Crystal record: Zr2VIn2 (P4/mbm)

The starting structure is that of Zr3Ga2 (P4/mbm), with the Zr on one of its sites replaced by V, and Ga replaced by In.

VASP relaxed the atoms and the lattice in PBE, with PBE PAW potentials (V_pv, Zr_sv, In_d), a 520 eV cutoff, Gaussian smearing of 0.1 eV and 4×4×3 k-points along the computed cell's own vectors. The spins are collinear and spin–orbit coupling is left out, so no moment has an orbital part. An atom's moment is the part within a sphere round it, so the atoms' moments needn't add up to the cell's. In a test, such moments on V to Ni lay typically 0.2 to 0.4 μB from measured ordered moments. In a test, a search of spin orders like the one below ended with antiparallel spins for three in four known antiferromagnets, and with parallel ones for seven in eight ferromagnets.

Computing times, on virtual CPUs of a shared server
Method | k-points | Work | Runs | Total CPU time
PBE (VASP) | 4×4×3 | 1 cell of 20 atoms, relaxed | 8 | 8 h
A total includes any relaxation, mostly from another method's geometry, and further runs for band edges, spin states, other properties or references, whose cells and meshes can differ.

A machine-learned potential finds that the relaxed structure, once disturbed, distorts and gains about 54 meV per atom or more. The PBE formation energy is against the pure elements, each relaxed by the same method, and has no fitted corrections. In a test on known compounds, such values lay typically 0.05 eV per atom from measured enthalpies, and over 0.18 in one case of ten. It doesn't show whether the crystal is stable against other compounds.

The crystal is tetragonal (P4/mbm). Its 20-atom cell in fractional coordinates:
a, b, c = 7.384, 7.384, 8.057 Å; α, β, γ = 90°, 90°, 90°
V 0 0 0
V 0.5 0.5 0
V 0 0 0.5
V 0.5 0.5 0.5
Zr 0.1706 0.6706 0.25
Zr 0.3294 0.1706 0.25
Zr 0.6706 0.8294 0.25
Zr 0.8294 0.3294 0.25
Zr 0.1706 0.6706 0.75
Zr 0.3294 0.1706 0.75
Zr 0.6706 0.8294 0.75
Zr 0.8294 0.3294 0.75
In 0.3652 0.8652 0
In 0.1348 0.3652 0
In 0.8652 0.6348 0
In 0.6348 0.1348 0
In 0.3652 0.8652 0.5
In 0.1348 0.3652 0.5
In 0.8652 0.6348 0.5
In 0.6348 0.1348 0.5

Spin moments in μB, in the same order of atoms:
PBE: 2.23 −2.23 −2.23 2.23 0.00 0.00 0.00 0.00 0.00 0.00 0.00 0.00 0.00 0.00 0.00 0.00 0.00 0.00 0.00 0.00

Property | Method and value
Net spin moment of the 20-atom cell | PBE gives 0.00 μB
Formation energy | PBE gives 0.006 eV/atom
Volume | PBE gives 21.96 Å³ per atom

In PBE the state given has antiparallel spins that cancel, and no gap or one of under 0.1 eV. Its spins started with sizes of 2.5 μB on V. The cell was doubled to hold this order. The crystal was first relaxed from a start with parallel spins, and two other patterns of signs were then tried at that geometry. The lower lay 80 meV per atom of V below the first state, so it was relaxed in its turn and is the one given. The first had parallel spins, with a net moment of 10.01 μB for this cell. An order that wasn't tried may lie lower. The relaxation kept the symmetry of the atoms and their starting spins. Any distortions of under 0.02 Å were then averaged out.